Nb4Mn4As7 (Fmm2)

The starting structure is that of Fe4Nb4Si7 (I4/mmm), with Fe replaced by Mn, and Si replaced by As.

Method
VASP relaxed the atoms and the lattice in PBE, with PBE PAW potentials (Mn_pv, As, Nb_pv), a 520 eV cutoff, Gaussian smearing of 0.1 eV and 5×5×5 k-points along the computed cell's own vectors. The spins are collinear and spin–orbit coupling is left out, so no moment has an orbital part. An atom's moment is the part within a sphere round it, so the atoms' moments needn't add up to the cell's. In a test, such moments on V to Ni lay typically 0.2 to 0.4 μB from measured ordered moments. In a test, a search of spin orders like the one below ended with antiparallel spins for three in four known antiferromagnets, and with parallel ones for seven in eight ferromagnets.

Computing times, on virtual CPUs of a shared Intel Xeon server
Method | k-points | Work | Runs | Total CPU time
PBE (VASP) | 5×5×5 | 1 cell of 30 atoms, relaxed | 13 | 40 h
A total includes any relaxation, mostly from another method's geometry, and further runs for band edges, spin states, other properties or references, whose cells and meshes can differ.

The relaxed crystal lies within 0.1 Å of the higher symmetry I4/mmm. In a test of crystals so near a higher symmetry, about one in twenty had stopped over 1 meV per atom short of its minimum. The PBE formation energy is against the pure elements, each relaxed by the same method, and has no fitted corrections. In a test on known compounds, such values lay typically 0.05 eV per atom from measured enthalpies, and over 0.18 in one case of ten. It doesn't show whether the crystal is stable against other compounds.

Structure
The crystal is orthorhombic (Fmm2). Its 30-atom cell in POSCAR format:
Nb4Mn4As7
1.0
-6.5844 6.5844 2.5881
6.5844 -6.5844 2.5881
6.6321 6.6321 -2.5881
Mn As Nb
8 14 8
Direct
0.4006 0.9 0.7992
0.1 0.5994 0.2008
0.0988 0.9012 0.5
0.4005 0.5995 0.5
0.5988 0.4012 0.5
0.9005 0.0995 0.5
0.8992 0.3986 0.7992
0.6014 0.1008 0.2008
0.3006 0.3011 0.6017
0.6989 0.6994 0.3983
0.7025 0.2975 0
0.2978 0.7022 0
0.9995 0.279 0.2785
0.0001 0.7199 0.72
0.721 0.0005 0.7215
0.2801 0.9999 0.28
0.4992 0.901 0.4001
0.4996 0.0998 0.5994
0.099 0.5008 0.5999
0.9002 0.5004 0.4006
0.7516 0.7509 0
0.2491 0.2484 0
0.1314 0.1312 0.2625
0.8688 0.8686 0.7375
0.867 0.133 0
0.1331 0.8669 0
0.4981 0.6834 0.1815
0.5013 0.3157 0.8171
0.3166 0.5019 0.8185
0.6843 0.4987 0.1829

Spin moments in μB, in the same order of atoms:
PBE: 1.77 1.77 1.83 −2.14 1.83 −2.14 1.77 1.77 0.00 0.00 −0.03 −0.04 0.00 −0.04 0.00 −0.04 −0.01 −0.05 −0.01 −0.05 0.00 0.00 0.04 0.04 −0.10 −0.08 0.00 −0.10 0.00 −0.10

Results
Net spin moment of the 30-atom cell: PBE gives 5.77 μB
Formation energy: PBE gives −0.285 eV/atom
Volume: PBE gives 15.07 Å³ per atom

In PBE the state given has antiparallel spins that don't cancel, and no gap or one of under 0.1 eV. Its spins started with sizes of 4 μB on Mn. The crystal was first relaxed from a start with parallel spins, and two other patterns of signs were then tried at that geometry. The lower lay 29 meV per atom of Mn below the first state, so it was relaxed in its turn and is the one given. The first had parallel spins, with a net moment of 11.78 μB for this cell. An order that wasn't tried may lie lower. The relaxation kept the symmetry of the atoms and their starting spins. Any distortions of under 0.02 Å were then averaged out. The crystal started in the space group I4/mmm and ended in Fmm2. That change may belong to this one state at 0 K, and need not be seen in a sample.